Relaxed structures: Sr2NiWO6

Films of Sr2NiWO6 with (100) faces were cut to different thicknesses. Each has the bulk's composition, and bare surfaces. The in-plane lattice was held at the bulk's, and all atoms relaxed.

Sr2NiWO6 (I4/m), spin-polarized, not the ground state, relaxed in PBE:
{"group": "I4/m", "cell": {"a": 5.589, "c": 8.013}, "sites": [["Ni", "2a", 0, 0, 0], ["O", "4e", 0, 0, 0.2585], ["O", "8h", 0.2026, 0.2802, 0.5], ["Sr", "4d", 0, 0.5, 0.25], ["W", "2b", 0, 0, 0.5]]}

The (100) surface of Sr2NiWO6 (I4/m), 5.6 Å film, spin-polarized, not the ground state, relaxed in PBE:
20
Lattice="8.0126 0 0 0 5.5892 0 0 0 18.2513" pbc="T T F"
O 0 1.801 6.52
O 4.006 4.501 6.943
Sr 2.09 0.237 7.451
Sr 5.923 0.237 7.451
O 0 4.703 7.869
W 0 2.81 8
O 1.894 2.912 8.216
O 6.119 2.912 8.216
Ni 4.006 3.197 8.223
O 4.006 1.189 8.799
O 0 1.605 9.453
Ni 0 5.187 10.028
O 2.113 5.472 10.035
O 5.9 5.472 10.035
W 4.006 5.574 10.251
O 4.006 3.681 10.382
Sr 1.917 2.557 10.8
Sr 6.096 2.557 10.8
O 0 3.882 11.308
O 4.006 0.993 11.731

The (100) surface of Sr2NiWO6 (I4/m), 8.4 Å film, spin-polarized, not the ground state, relaxed in PBE:
30
Lattice="8.0126 0 0 0 5.5892 0 0 0 21.0458" pbc="T T F"
O 0 1.407 6.396
O 4.006 4.32 6.621
O 0 4.391 7.328
Sr 2.128 5.533 7.434
Sr 5.885 5.533 7.434
W 0 2.595 7.72
Ni 4.006 2.929 7.815
O 1.916 2.696 7.913
O 6.096 2.696 7.913
O 4.006 1.028 8.875
O 0 1.73 9.425
O 4.006 3.961 9.521
Ni 0 0 10.523
O 2.019 0 10.523
W 4.006 0 10.523
O 5.994 0 10.523
Sr 2.048 2.795 10.523
Sr 5.965 2.795 10.523
O 4.006 1.628 11.525
O 0 3.859 11.621
O 4.006 4.561 12.171
O 1.916 2.893 13.133
O 6.096 2.893 13.133
Ni 4.006 2.66 13.231
W 0 2.994 13.326
Sr 2.128 0.056 13.611
Sr 5.885 0.056 13.611
O 0 1.198 13.718
O 4.006 1.269 14.425
O 0 4.182 14.649

The (100) surface of Sr2NiWO6 (I4/m), 11.2 Å film, spin-polarized, not the ground state, relaxed in PBE:
40
Lattice="8.0126 0 0 0 5.5892 0 0 0 23.8404" pbc="T T F"
O 0 1.45 6.341
O 4.006 4.357 6.611
O 0 4.418 7.42
Sr 2.123 5.552 7.365
Sr 5.889 5.552 7.365
W 0 2.595 7.706
Ni 4.006 2.946 7.808
O 1.913 2.69 7.912
O 6.1 2.69 7.912
O 4.006 0.969 8.888
O 0 1.673 9.368
O 4.006 3.854 9.583
O 2.055 5.523 10.496
W 4.006 5.514 10.468
O 5.958 5.523 10.496
Sr 1.994 2.714 10.553
Sr 6.018 2.714 10.553
Ni 0 0.053 10.67
O 4.006 1.51 11.621
O 0 3.905 11.643
O 0 1.284 12.219
O 4.006 4.479 12.198
Ni 4.006 2.742 13.17
Sr 2.012 0.081 13.287
Sr 6 0.081 13.287
O 1.951 2.86 13.344
O 6.061 2.86 13.344
W 0 2.869 13.372
O 0 4.53 14.257
O 4.006 1.122 14.472
O 0 1.826 14.952
O 2.094 0.104 15.928
O 5.919 0.104 15.928
Ni 0 5.438 16.032
W 4.006 0.2 16.134
O 4.006 3.965 16.421
Sr 1.883 2.832 16.476
Sr 6.13 2.832 16.476
O 0 4.027 17.229
O 4.006 1.345 17.5
